Relaxed structures: La3GeS2

In La3GeS2, every La atom was replaced by Y, Nd or Lu. Each began in the structure of La3GeS2, and the atoms and the lattice relaxed within its symmetry.

Y3GeS2 (C2/c), relaxed in PBEsol (VASP):
{"group": "C2/c", "cell": {"a": 6.846, "b": 11.841, "c": 6.848, "beta": 109.48}, "sites": [["Ge", "4e", 0, 0.4166, 0.75], ["S", "4e", 0, 0.0832, 0.75], ["S", "4e", 0, 0.2501, 0.25], ["Y", "4c", 0.25, 0.25, 0], ["Y", "8f", 0.2476, 0.0839, 0.4989]]}

Lu3GeS2 (C2/c), relaxed in PBEsol (VASP):
{"group": "C2/c", "cell": {"a": 6.677, "b": 11.549, "c": 6.683, "beta": 109.48}, "sites": [["Ge", "4e", 0, 0.0838, 0.75], ["Lu", "4c", 0.25, 0.25, 0], ["Lu", "8f", 0.2485, 0.4163, 0.4988], ["S", "4e", 0, 0.2505, 0.25], ["S", "4e", 0, 0.4169, 0.75]]}

Y3GeS2 (C2/c), held on the lattice of La3GeS2, relaxed in r2SCAN (VASP):
{"group": "C2/c", "cell": {"a": 7.379, "b": 12.782, "c": 7.404, "beta": 109.53}, "sites": [["Ge", "4e", 0, 0.0858, 0.75], ["S", "4e", 0, 0.2513, 0.25], ["S", "4e", 0, 0.4173, 0.75], ["Y", "4c", 0.25, 0.25, 0], ["Y", "8f", 0.2389, 0.0789, 0.5021]]}

Y3GeS2 (C2/c), held on the lattice of La3GeS2, relaxed in PBEsol (VASP):
{"group": "C2/c", "cell": {"a": 7.263, "b": 12.592, "c": 7.298, "beta": 109.54}, "sites": [["Ge", "4e", 0, 0.085, 0.75], ["S", "4e", 0, 0.2513, 0.25], ["S", "4e", 0, 0.4172, 0.75], ["Y", "4c", 0.25, 0.25, 0], ["Y", "8f", 0.2441, 0.0807, 0.502]]}
